Relaxed structures from a DFT study of InAs (F-43m) with Sn on 3.12% of the In sites (5.6×10²⁰ cm⁻³); periodic array of neutral dopants, at the undoped r2SCAN+rVV10 lattice

They can include metastable forms, forms that only their symmetry keeps from distorting, and reference structures, such as a clean host or a free molecule. Many lattices were held, and may come from another functional.

A doped cell (32 As, 31 In and 1 Sn atoms), relaxed in r2SCAN on the undoped crystal's lattice:
64
Lattice="12.1647 0 0 0 12.1647 0 0 0 12.1647" pbc="T T T"
Sn 0 0 0.001
In 6.083 0.001 0
In 9.112 3.053 0.019
In 0 6.083 0
In 6.082 6.082 0
In 3.054 9.11 0.019
As 1.529 1.53 1.529
As 7.597 1.522 1.523
As 4.561 4.561 1.522
As 10.643 4.569 1.522
As 1.523 7.595 1.523
As 7.603 7.603 1.522
As 4.569 10.643 1.521
As 10.634 10.634 1.53
In 6.079 3.044 3.044
In 3.045 6.078 3.045
In 9.12 6.086 3.044
In 6.086 9.12 3.045
In 9.111 0.017 3.056
In 12.147 3.054 3.054
In 0.017 9.11 3.053
In 3.053 12.148 3.052
As 4.561 1.522 4.561
As 10.643 1.523 4.569
As 1.522 4.561 4.563
As 7.602 4.562 4.561
As 4.562 7.603 4.562
As 10.642 7.603 4.562
As 1.521 10.644 4.567
As 7.602 10.642 4.563
In 0 0.001 6.082
In 6.081 0.001 6.083
In 3.045 3.044 6.08
In 9.119 3.046 6.085
In 0 6.082 6.083
In 6.082 6.082 6.082
In 3.044 9.121 6.085
In 9.12 9.119 6.08
As 1.523 1.522 7.597
As 7.603 1.523 7.603
As 4.562 4.562 7.603
As 10.642 4.561 7.604
As 1.522 7.604 7.603
As 7.603 7.601 7.604
As 4.561 10.643 7.604
As 10.642 10.644 7.596
In 3.054 0.017 9.113
In 6.086 3.045 9.12
In 0.018 3.053 9.111
In 3.045 6.087 9.119
In 9.12 6.078 9.121
In 6.079 9.12 9.12
In 12.146 9.112 9.111
In 9.111 12.148 9.111
As 4.569 1.523 10.643
As 10.635 1.53 10.636
As 1.522 4.57 10.642
As 7.604 4.56 10.644
As 4.562 7.603 10.642
As 10.642 7.596 10.643
As 1.53 10.634 10.636
As 7.596 10.644 10.642
In 3.053 3.054 12.146
In 9.11 9.112 12.147
